Relaxed structures: TiSi

One point defect at a time was put into TiSi: Si vacancy; Ti vacancy; Si-on-Ti antisite. The perfect cell has 32 atoms. Its lattice was held, and the atoms relaxed.

TiSi (Cmmm), relaxed in r2SCAN (VASP):
{"group": "Cmmm", "cell": {"a": 3.637, "b": 4.175, "c": 3.799}, "sites": [["Si", "2c", 0, 0.5, 0.5], ["Ti", "2a", 0, 0, 0]]}

A neutral Si vacancy in TiSi (Cmmm), 32-atom cell, relaxed in r2SCAN (VASP):
{"group": "Fmmm", "cell": {"a": 8.349, "b": 14.548, "c": 15.197}, "sites": [["Si", "4a", 0, 0, 0], ["Si", "8c", 0, 0.25, 0.25], ["Si", "8h", 0, 0.2489, 0], ["Si", "8i", 0, 0, 0.2529], ["Si", "16k", 0.25, 0.1237, 0.25], ["Si", "16o", 0.2493, 0.1265, 0], ["Ti", "16j", 0.25, 0.25, 0.127], ["Ti", "16m", 0, 0.1243, 0.1257], ["Ti", "16m", 0, 0.1267, 0.3777], ["Ti", "16n", 0.2494, 0, 0.1215]]}

A neutral Ti vacancy in TiSi (Cmmm), 32-atom cell, relaxed in r2SCAN (VASP):
{"group": "Fmmm", "cell": {"a": 8.349, "b": 14.548, "c": 15.197}, "sites": [["Si", "16j", 0.25, 0.25, 0.1236], ["Si", "16m", 0, 0.1224, 0.1253], ["Si", "16m", 0, 0.1259, 0.3764], ["Si", "16n", 0.2439, 0, 0.1255], ["Ti", "4b", 0, 0, 0.5], ["Ti", "8c", 0, 0.25, 0.25], ["Ti", "8h", 0, 0.2465, 0.5], ["Ti", "8i", 0, 0, 0.2564], ["Ti", "16k", 0.25, 0.1252, 0.25], ["Ti", "16o", 0.2347, 0.1225, 0]]}

A neutral Si-on-Ti antisite in TiSi (Cmmm), 32-atom cell, relaxed in r2SCAN (VASP):
{"group": "Fmmm", "cell": {"a": 8.349, "b": 14.548, "c": 15.197}, "sites": [["Si", "4a", 0, 0, 0], ["Si", "16j", 0.25, 0.25, 0.1229], ["Si", "16m", 0, 0.1232, 0.3747], ["Si", "16m", 0, 0.1272, 0.1265], ["Si", "16n", 0.2351, 0, 0.3722], ["Ti", "4b", 0, 0, 0.5], ["Ti", "8c", 0, 0.25, 0.25], ["Ti", "8h", 0, 0.2382, 0.5], ["Ti", "8i", 0, 0, 0.2515], ["Ti", "16k", 0.25, 0.1248, 0.25], ["Ti", "16o", 0.2273, 0.1186, 0]]}
